Relaxed structures: Fe5Ni

Shear strain was applied to Fe5Ni between [100] and [010]. The strain is the decrease of the right angle between them, in hundredths of a radian. Indices refer to the conventional cell of the ordered crystal (Cmmm). On the cubic axes of the simpler crystal in which Fe and Ni aren't told apart, [010] is of the type <110> and [100] is of the type <110>. Only the atoms relaxed in the strained cells.

Fe5Ni (Cmmm), spin-polarized, relaxed in PBE (VASP):
{"group": "Cmmm", "cell": {"a": 4.025, "b": 12.061, "c": 2.874}, "sites": [["Fe", "2c", 0, 0.5, 0.5], ["Fe", "4i", 0, 0.3346, 0], ["Fe", "4j", 0, 0.1684, 0.5], ["Ni", "2a", 0, 0, 0]]}

Fe5Ni (Cmmm), +2.25% shear strain between [100] and [010], spin-polarized, relaxed in PBE (VASP):
{"group": "P2/m", "cell": {"a": 4.025, "b": 2.874, "c": 6.315, "beta": 107.29}, "sites": [["Fe", "1e", 0.5, 0.5, 0], ["Fe", "2m", 0.3341, 0, 0.6691], ["Fe", "2n", 0.1687, 0.5, 0.3367], ["Ni", "1a", 0, 0, 0]]}

Fe5Ni (Cmmm), +4.5% shear strain between [100] and [010], spin-polarized, relaxed in PBE (VASP):
{"group": "P2/m", "cell": {"a": 4.026, "b": 2.874, "c": 6.273, "beta": 106.12}, "sites": [["Fe", "1e", 0.5, 0.5, 0], ["Fe", "2m", 0.3337, 0, 0.669], ["Fe", "2n", 0.1688, 0.5, 0.3366], ["Ni", "1a", 0, 0, 0]]}

Fe5Ni (Cmmm), +6.75% shear strain between [100] and [010], spin-polarized, relaxed in PBE (VASP):
{"group": "P2/m", "cell": {"a": 4.027, "b": 2.874, "c": 6.231, "beta": 104.94}, "sites": [["Fe", "1e", 0.5, 0.5, 0], ["Fe", "2m", 0.333, 0, 0.6688], ["Fe", "2n", 0.1692, 0.5, 0.3363], ["Ni", "1a", 0, 0, 0]]}
